Relaxed structures: H3Cu2O3Cl

Biaxial strain was applied to H3Cu2O3Cl in the (10-10) plane. Positive strain is tensile. The atoms and the rest of the lattice relaxed, so that the only stress is the imposed one.

H3Cu2O3Cl (R-3m), relaxed in r2SCAN (VASP):
{"group": "R-3m", "cell": {"a": 6.899, "c": 13.754}, "sites": [["Cl", "6c", 0, 0, 0.1811], ["Cu", "3b", 0, 0, 0.5], ["Cu", "9e", 0, 0.5, 0], ["H", "18h", 0.0655, 0.5328, 0.7542], ["O", "18h", 0.0852, 0.5426, 0.2753]]}

H3Cu2O3Cl (R-3m), relaxed in PBEsol (VASP):
{"group": "R-3m", "cell": {"a": 6.884, "c": 13.608}, "sites": [["Cl", "6c", 0, 0, 0.1783], ["Cu", "3b", 0, 0, 0.5], ["Cu", "9e", 0, 0.5, 0], ["H", "18h", 0.0676, 0.5338, 0.756], ["O", "18h", 0.0859, 0.5429, 0.2749]]}

H3Cu2O3Cl (R-3m), +0.8% biaxial strain in the (10-10) plane, relaxed in r2SCAN (VASP) (doubtful: the cell's symmetry or starting geometry may have kept it from a lower structure):
{"group": "C2/m", "cell": {"a": 10.019, "b": 6.954, "c": 6.101, "beta": 116.52}, "sites": [["Cl", "4i", 0.1822, 0, 0.8191], ["Cu", "2b", 0, 0.5, 0], ["Cu", "2d", 0, 0.5, 0.5], ["Cu", "4f", 0.25, 0.25, 0.5], ["H", "4i", 0.2182, 0, 0.18], ["H", "8j", 0.0229, 0.2032, 0.7799], ["O", "4i", 0.2355, 0.5, 0.6393], ["O", "8j", 0.0448, 0.3152, 0.2675]]}

H3Cu2O3Cl (R-3m), +0.8% biaxial strain in the (10-10) plane, relaxed in PBEsol (VASP):
{"group": "C2/m", "cell": {"a": 9.922, "b": 6.938, "c": 6.061, "beta": 116.12}, "sites": [["Cl", "4i", 0.179, 0, 0.822], ["Cu", "2b", 0, 0.5, 0], ["Cu", "2d", 0, 0.5, 0.5], ["Cu", "4f", 0.25, 0.25, 0.5], ["H", "4i", 0.2195, 0, 0.1765], ["H", "8j", 0.025, 0.2015, 0.7793], ["O", "4i", 0.234, 0.5, 0.6387], ["O", "8j", 0.0447, 0.3156, 0.268]]}

H3Cu2O3Cl (R-3m), +1.6% biaxial strain in the (10-10) plane, relaxed in r2SCAN (VASP) (doubtful: the cell's symmetry or starting geometry may have kept it from a lower structure):
{"group": "C2/m", "cell": {"a": 10.048, "b": 7.009, "c": 6.123, "beta": 117.5}, "sites": [["Cl", "4i", 0.183, 0, 0.8193], ["Cu", "2b", 0, 0.5, 0], ["Cu", "2d", 0, 0.5, 0.5], ["Cu", "4f", 0.25, 0.25, 0.5], ["H", "4i", 0.2138, 0, 0.1794], ["H", "8j", 0.0249, 0.2056, 0.7802], ["O", "4i", 0.2394, 0.5, 0.6393], ["O", "8j", 0.0432, 0.3167, 0.2684]]}

H3Cu2O3Cl (R-3m), +1.6% biaxial strain in the (10-10) plane, relaxed in PBEsol (VASP):
{"group": "C2/m", "cell": {"a": 9.947, "b": 6.994, "c": 6.089, "beta": 117.09}, "sites": [["Cl", "4i", 0.1794, 0, 0.8221], ["Cu", "2b", 0, 0.5, 0], ["Cu", "2d", 0, 0.5, 0.5], ["Cu", "4f", 0.25, 0.25, 0.5], ["H", "4i", 0.2171, 0, 0.1764], ["H", "8j", 0.027, 0.2036, 0.781], ["O", "4i", 0.2357, 0.5, 0.6383], ["O", "8j", 0.0433, 0.3167, 0.2678]]}

H3Cu2O3Cl (R-3m), +2.4% biaxial strain in the (10-10) plane, relaxed in r2SCAN (VASP):
{"group": "C2/m", "cell": {"a": 10.119, "b": 7.064, "c": 6.083, "beta": 118.59}, "sites": [["Cl", "4i", 0.1877, 0, 0.8311], ["Cu", "2b", 0, 0.5, 0], ["Cu", "2d", 0, 0.5, 0.5], ["Cu", "4f", 0.25, 0.25, 0.5], ["H", "4i", 0.1951, 0, 0.1772], ["H", "8j", 0.0257, 0.2089, 0.7642], ["O", "4i", 0.2283, 0, 0.3578], ["O", "8j", 0.04, 0.322, 0.2827]]}

H3Cu2O3Cl (R-3m), +2.4% biaxial strain in the (10-10) plane, relaxed in PBEsol (VASP):
{"group": "C2/m", "cell": {"a": 9.974, "b": 7.049, "c": 6.116, "beta": 118.03}, "sites": [["Cl", "4i", 0.1796, 0, 0.8221], ["Cu", "2b", 0, 0.5, 0], ["Cu", "2d", 0, 0.5, 0.5], ["Cu", "4f", 0.25, 0.25, 0.5], ["H", "4i", 0.2148, 0, 0.1761], ["H", "8j", 0.0288, 0.2056, 0.7828], ["O", "4i", 0.2373, 0.5, 0.638], ["O", "8j", 0.0419, 0.3178, 0.2674]]}

H3Cu2O3Cl (R-3m), +2.4% biaxial strain in the (10-10) plane, other dimensions held, relaxed in r2SCAN (VASP):
{"group": "C2/m", "cell": {"a": 10.199, "b": 7.064, "c": 6.157, "beta": 116.7}, "sites": [["Cl", "4i", 0.1838, 0, 0.8316], ["Cu", "2b", 0, 0.5, 0], ["Cu", "2d", 0, 0.5, 0.5], ["Cu", "4f", 0.25, 0.25, 0.5], ["H", "4i", 0.1998, 0, 0.1848], ["H", "8j", 0.0202, 0.2093, 0.7604], ["O", "4i", 0.2366, 0, 0.3623], ["O", "8j", 0.0439, 0.3225, 0.2837]]}

H3Cu2O3Cl (R-3m), +2.4% biaxial strain in the (10-10) plane, other dimensions held, relaxed in PBEsol (VASP):
{"group": "C2/m", "cell": {"a": 10.104, "b": 7.049, "c": 6.113, "beta": 116.29}, "sites": [["Cl", "4i", 0.1747, 0, 0.8231], ["Cu", "2b", 0, 0.5, 0], ["Cu", "2d", 0, 0.5, 0.5], ["Cu", "4f", 0.25, 0.25, 0.5], ["H", "4i", 0.2195, 0, 0.1812], ["H", "8j", 0.022, 0.2053, 0.7779], ["O", "4i", 0.2339, 0.5, 0.6351], ["O", "8j", 0.0462, 0.3181, 0.2697]]}
